Magnetic moments of CoZnGeO4 (Pnma)

The starting structure is that of MnZnGeO4 (Pnma), with Mn replaced by Co.

VASP relaxed the atoms and the lattice in PBE+U, with PBE PAW potentials (O, Co, Zn, Ge_d), a 520 eV cutoff, Gaussian smearing of 0.05 eV, U = 3.32 eV on Co d and 2×4×5 k-points along the computed cell's own vectors. r2SCAN was run once at that geometry, with no U, from the same starting spins. The spins are collinear and spin–orbit coupling is left out, so no moment has an orbital part. An atom's moment is the part within a sphere round it, so the atoms' moments needn't add up to the cell's. In a test, such moments on V to Ni lay typically 0.2 to 0.4 μB from measured ordered moments. In a test, a search of spin orders like the one below ended with antiparallel spins for three in four known antiferromagnets, and with parallel ones for seven in eight ferromagnets.

Computing times, on virtual CPUs of a shared server
Method | k-points | Work | Runs | Total CPU time
PBE+U (VASP) | 2×4×5 | 1 cell of 28 atoms, relaxed | 7 | 5.3 h
r2SCAN (VASP) | 2×4×5 | 1 cell of 28 atoms, fixed geometry | 1 | 80 min
A total includes any relaxation, mostly from another method's geometry, and further runs for band edges, spin states, other properties or references, whose cells and meshes can differ.

The PBE+U formation energy is against the pure elements, each relaxed by the same method but with no U on Co. It includes the fitted corrections of Wang et al. (2021) that the Materials Project uses: −0.687 eV for each O and −1.638 eV for each Co. In a test on known compounds, such values lay typically 0.05 eV per atom from measured enthalpies, and over 0.18 in one case of ten. It doesn't show whether the crystal is stable against other compounds.

Net spin moment of the 28-atom cell: PBE+U gives 0.00 μB, r2SCAN gives 0.00 μB
Formation energy: PBE+U gives −1.767 eV/atom
Volume: PBE+U gives 11.50 Å³ per atom

In PBE+U the state given has antiparallel spins that cancel, and a gap at the computed k-points. Its spins started with sizes of 4 μB on Co. The crystal was first relaxed from a start with parallel spins, and two other patterns of signs were then tried at that geometry. The lower lay 16 meV per atom of Co below the first state, so it was relaxed in its turn and is the one given. The first had parallel spins, with a net moment of 12.00 μB for this cell. An order that wasn't tried may lie lower. The relaxation kept the symmetry of the atoms and their starting spins. Any distortions of under 0.02 Å were then averaged out.

The crystal is orthorhombic (Pnma). Its 28-atom cell in fractional coordinates:
a, b, c = 10.463, 6.14, 5.015 Å; α, β, γ = 90°, 90°, 90°
O 0.1646 0.5212 0.7338
O 0.6646 0.9788 0.7662
O 0.8354 0.0212 0.2662
O 0.3354 0.4788 0.2338
O 0.8354 0.4788 0.2662
O 0.3354 0.0212 0.2338
O 0.1646 0.9788 0.7338
O 0.6646 0.5212 0.7662
O 0.0955 0.75 0.2116
O 0.5955 0.75 0.2884
O 0.9045 0.25 0.7884
O 0.4045 0.25 0.7116
O 0.4394 0.75 0.7791
O 0.9394 0.75 0.7209
O 0.5606 0.25 0.2209
O 0.0606 0.25 0.2791
Co 0.2736 0.75 0.0012
Co 0.7736 0.75 0.4988
Co 0.7264 0.25 0.9988
Co 0.2264 0.25 0.5012
Zn 0 0.5 0
Zn 0.5 0 0.5
Zn 0 0 0
Zn 0.5 0.5 0.5
Ge 0.0959 0.75 0.5637
Ge 0.5959 0.75 0.9363
Ge 0.9041 0.25 0.4363
Ge 0.4041 0.25 0.0637

Spin moments in μB, in the same order of atoms:
PBE+U: 0.00 0.00 0.00 0.00 0.00 0.00 0.00 0.00 0.02 −0.02 0.02 −0.02 0.03 −0.03 0.03 −0.03 2.74 −2.74 2.74 −2.74 0.00 0.00 0.00 0.00 0.00 0.00 0.00 0.00
r2SCAN: 0.00 0.00 0.00 0.00 0.00 0.00 0.00 0.00 0.03 −0.03 0.03 −0.03 0.04 −0.04 0.04 −0.04 2.70 −2.70 2.70 −2.70 0.00 0.00 0.00 0.00 0.00 0.00 0.00 0.00